Relaxed structures: ZrTiPd

In ZrTiPd, one Ti atom in 9 was replaced by Sc or Hf. All runs used one cell of 27 atoms, in which the atoms and the lattice relaxed.

ZrTiPd (I4mm), relaxed in PBEsol (VASP):
{"group": "I4mm", "cell": {"a": 3.179, "c": 10.379}, "sites": [["Pd", "2a", 0, 0, 0.6778], ["Ti", "2a", 0, 0, 0.3201], ["Zr", "2a", 0, 0, 0.0016]]}

Sc substituting for Ti in ZrTiPd (I4mm), 1 in 9, relaxed in r2SCAN (VASP):
{"group": "I4mm", "cell": {"a": 9.666, "c": 10.52}, "sites": [["Pd", "2a", 0, 0, 0.9856], ["Pd", "8c", 0.1767, 0.1767, 0.4948], ["Pd", "8d", 0, 0.3277, 0.9872], ["Sc", "2a", 0, 0, 0.3617], ["Ti", "8c", 0.1656, 0.1656, 0.8414], ["Ti", "8d", 0, 0.3357, 0.347], ["Zr", "2a", 0, 0, 0.6625], ["Zr", "8c", 0.1658, 0.1658, 0.1658], ["Zr", "8d", 0, 0.3347, 0.6627]]}

Sc substituting for Ti in ZrTiPd (I4mm), 1 in 9, relaxed in PBEsol (VASP):
{"group": "I4mm", "cell": {"a": 9.591, "c": 10.364}, "sites": [["Pd", "2a", 0, 0, 0.9849], ["Pd", "8c", 0.1777, 0.1777, 0.495], ["Pd", "8d", 0, 0.3259, 0.9867], ["Sc", "2a", 0, 0, 0.3627], ["Ti", "8c", 0.1654, 0.1654, 0.8403], ["Ti", "8d", 0, 0.3357, 0.348], ["Zr", "2a", 0, 0, 0.6611], ["Zr", "8c", 0.1653, 0.1653, 0.1666], ["Zr", "8d", 0, 0.3354, 0.6625]]}

Hf substituting for Ti in ZrTiPd (I4mm), 1 in 9, relaxed in r2SCAN (VASP):
{"group": "I4mm", "cell": {"a": 9.615, "c": 10.633}, "sites": [["Hf", "2a", 0, 0, 0.3645], ["Pd", "2a", 0, 0, 0.9779], ["Pd", "8c", 0.1779, 0.1779, 0.4937], ["Pd", "8d", 0, 0.3256, 0.9865], ["Ti", "8c", 0.1657, 0.1657, 0.8403], ["Ti", "8d", 0, 0.3359, 0.3489], ["Zr", "2a", 0, 0, 0.662], ["Zr", "8c", 0.164, 0.164, 0.1679], ["Zr", "8d", 0, 0.3359, 0.6628]]}

Hf substituting for Ti in ZrTiPd (I4mm), 1 in 9, relaxed in PBEsol (VASP):
{"group": "I4mm", "cell": {"a": 9.541, "c": 10.479}, "sites": [["Hf", "2a", 0, 0, 0.3703], ["Pd", "2a", 0, 0, 0.9745], ["Pd", "8c", 0.1822, 0.1822, 0.4949], ["Pd", "8d", 0, 0.3189, 0.9853], ["Ti", "8c", 0.1653, 0.1653, 0.8368], ["Ti", "8d", 0, 0.3371, 0.3516], ["Zr", "2a", 0, 0, 0.6583], ["Zr", "8c", 0.1622, 0.1622, 0.1705], ["Zr", "8d", 0, 0.3377, 0.6615]]}
